Magnetic moments of Mn2CrCP (Cmcm)

The starting structure is that of Cr3CAs (Cmcm), with the Cr on one of its sites replaced by Mn, and As replaced by P.

VASP relaxed the atoms and the lattice in PBE, with PBE PAW potentials (C, P, Cr_pv, Mn_pv), a 520 eV cutoff, Gaussian smearing of 0.1 eV and 9×9×4 k-points along the computed cell's own vectors. The spins are collinear and spin–orbit coupling is left out, so no moment has an orbital part. An atom's moment is the part within a sphere round it, so the atoms' moments needn't add up to the cell's. In a test, such moments on V to Ni lay typically 0.2 to 0.4 μB from measured ordered moments. In a test, a search of spin orders like the one below ended with antiparallel spins for three in four known antiferromagnets, and with parallel ones for seven in eight ferromagnets.

Computing times, on virtual CPUs of a shared server
Method | k-points | Work | Runs | Total CPU time
PBE (VASP) | 9×9×4 | 1 cell of 10 atoms, relaxed | 8 | 7.8 h
A total includes any relaxation, mostly from another method's geometry, and further runs for band edges, spin states, other properties or references, whose cells and meshes can differ.

The PBE formation energy is against the pure elements, each relaxed by the same method, and has no fitted corrections. In a test on known compounds, such values lay typically 0.05 eV per atom from measured enthalpies, and over 0.18 in one case of ten. It doesn't show whether the crystal is stable against other compounds.

The crystal is orthorhombic (Cmcm). Its 10-atom cell in POSCAR format:
Mn2CrCP
1.0
1.5238 -4.8182 0
1.5238 4.8182 0
0 0 7.1866
C P Cr Mn
2 2 2 4
Direct
0 0 0
0 0 0.5
0.2499 0.7501 0.75
0.7501 0.2499 0.25
0.928 0.072 0.75
0.072 0.928 0.25
0.6328 0.3672 0.9499
0.3672 0.6328 0.0501
0.6328 0.3672 0.5501
0.3672 0.6328 0.4499

Spin moments in μB, in the same order of atoms:
PBE: −0.10 −0.10 −0.06 −0.06 1.01 1.01 2.00 2.00 2.00 2.00

Net spin moment of the 10-atom cell: PBE gives 9.71 μB
Formation energy: PBE gives −0.245 eV/atom
Volume: PBE gives 10.55 Å³ per atom

In PBE the state given has parallel spins, and no gap or one of under 0.1 eV. Its spins started with sizes of 3 μB on Cr and 4 μB on Mn. The crystal was first relaxed from a start with parallel spins, and two other patterns of signs were then tried at that geometry. The first state is the one given. The nearest other had antiparallel spins that cancel, and lay 48 meV per atom of Cr or Mn above it. An order that wasn't tried may lie lower. The relaxation kept the symmetry of the atoms and their starting spins. Any distortions of under 0.02 Å were then averaged out.